Ga2Al2B2As5P (C2)

Ga2Al2B2As5P was modelled from InAlBP3 (Imm2; itself made from InGaAlSb3 by substitution) by replacing In by Ga, then replacing 83.3% of the P by As in an ordered pattern.

HSE06: hybrid DFT (VASP), gave the structure
r2SCAN: meta-GGA DFT (VASP), relaxed for itself
PET-OMAD-S: machine-learned potential, relaxed for itself

Computing times, on virtual CPUs of a shared AMD EPYC server
Method | k-points | One run
HSE06 (VASP) | 3×3×3 | 6.8 min on 16 CPUs
r2SCAN (VASP) | 5×5×5 | 4 min on 4 CPUs
TPSSh (VASP) | 3×3×3 | 3.9 min on 16 CPUs
PET-OMAD-S | n/a | under 1 s on 1 CPU
One run is the wall time to compute the 12-atom cell from scratch, at fixed geometry with those k-points, plus any analysis of its bands, orbitals and charges, which differs between methods. Semilocal runs correct the energies, forces and stresses of HSE06 (VASP) for a coarse k-mesh, and a single run's time leaves them out.

The formation energy's elemental references include orthorhombic P. The HSE06 k-mesh is coarse, which can put its gap about 0.05 eV off.

Monoclinic, C2 (No. 5), with a = 5.281 Å, b = 16.448 Å, c = 5.281 Å, β = 90.5°
B 4c (0.258, 0.2476, 0.258)
Al 4c (0.251, 0.9103, 0.246)
As 2b (0, 0.0001, 1/2), 2a (0, 0.5021, 0), 2a (0, 0.1806, 0), 2b (0, 0.3171, 1/2), 2a (0, 0.8162, 0)
P 2b (0, 0.6825, 1/2)
Ga 4c (0.256, 0.0929, 0.742)

At 0 K, PET-OMAD-S finds no imaginary vibration in a supercell of 48 atoms. Its HSE06 energy of mixing from GaAlBP3 and GaAlBAs3 in the Imm2 structure is +8 meV/atom.

Band gap (eV): HSE06 gives 1.26, r2SCAN gives 0.86
Formation energy (eV/atom): HSE06 gives −0.237, r2SCAN gives −0.236, PET-OMAD-S gives −0.118
Volume per atom (Å³): HSE06 gives 19.11, r2SCAN gives 19.18, PET-OMAD-S gives 19.03
Bulk modulus (GPa): PET-OMAD-S gives 85
Harmonic-mean hole mass (m_e): r2SCAN gives 0.22

In HSE06 the valence edge is mainly As p. PBEsol in the program VASP disagrees on the band gap, giving 0.44 eV.